LaErNi4Ga2 (P-6m2)

LaErNi4Ga2 was modelled from LaYNi4Ga2 (P-6m2) by replacing Y by Er.

The DFT code relaxed the cell in PBEsol, with the DFT code's soft PAW datasets, plane waves to 420 eV, Gaussian smearing of 0.1 eV. A copy was also relaxed with the machine-learned potential PET-OMat-S and r2SCAN.

Computing times, on virtual CPUs of a shared AMD EPYC server
Method | k-points | One run
PBEsol | 11×11×4 | 2.8 min on 2 CPUs
r2SCAN | 11×11×4 | 1.9 min on 4 CPUs
PET-OMat-S | n/a | under 1 s on 1 CPU
One run is the wall time to compute the 8-atom cell from scratch, at fixed geometry with those k-points, plus any analysis of its bands, orbitals and charges, which differs between methods.

PBEsol: Without U the 4f levels lie too near the Fermi level. r2SCAN: Without U the 4f levels lie too near the Fermi level. The density of states is a broadened average over interpolated bands, and can be 20% or more from the value at the Fermi level itself. Bulk LaErNi4Ga2 was computed with parallel spins. At its relaxed geometry under PBEsol, the lower of two antiparallel starts ends within 15 meV per magnetic atom, so the true order is left open.

The crystal is hexagonal (P-6m2). Its primitive cell in extended XYZ format, in Å:
8
Lattice="-2.0593 3.5668 0 -2.0593 -3.5668 0 0 0 9.1347" pbc="T T T"
Ni 0 0 2.826
Ni 0 0 6.308
Ni -2.059 -1.189 1.884
Ni -2.059 -1.189 7.251
Ga -2.059 1.189 2.414
Ga -2.059 1.189 6.721
Er -2.059 -1.189 4.567
La 0 0 0

At 0 K, PET-OMat-S finds no imaginary vibration in a supercell of 32 atoms.

Formation energy (eV/atom): PBEsol gives −0.514, PET-OMat-S gives −0.539, r2SCAN gives −0.522
Spin moment per atom (μB): PBEsol gives 0.32, r2SCAN gives 0.37
Volume per atom (Å³): PBEsol gives 16.77, PET-OMat-S gives 17.19, r2SCAN gives 17.06
Bulk modulus (GPa): PET-OMat-S gives 88
Density of states at E_F (states/eV per atom): PBEsol gives 1.32, r2SCAN gives 0.83

It has no band gap in PBEsol, and the states at the Fermi level are mainly Er f and Ni d.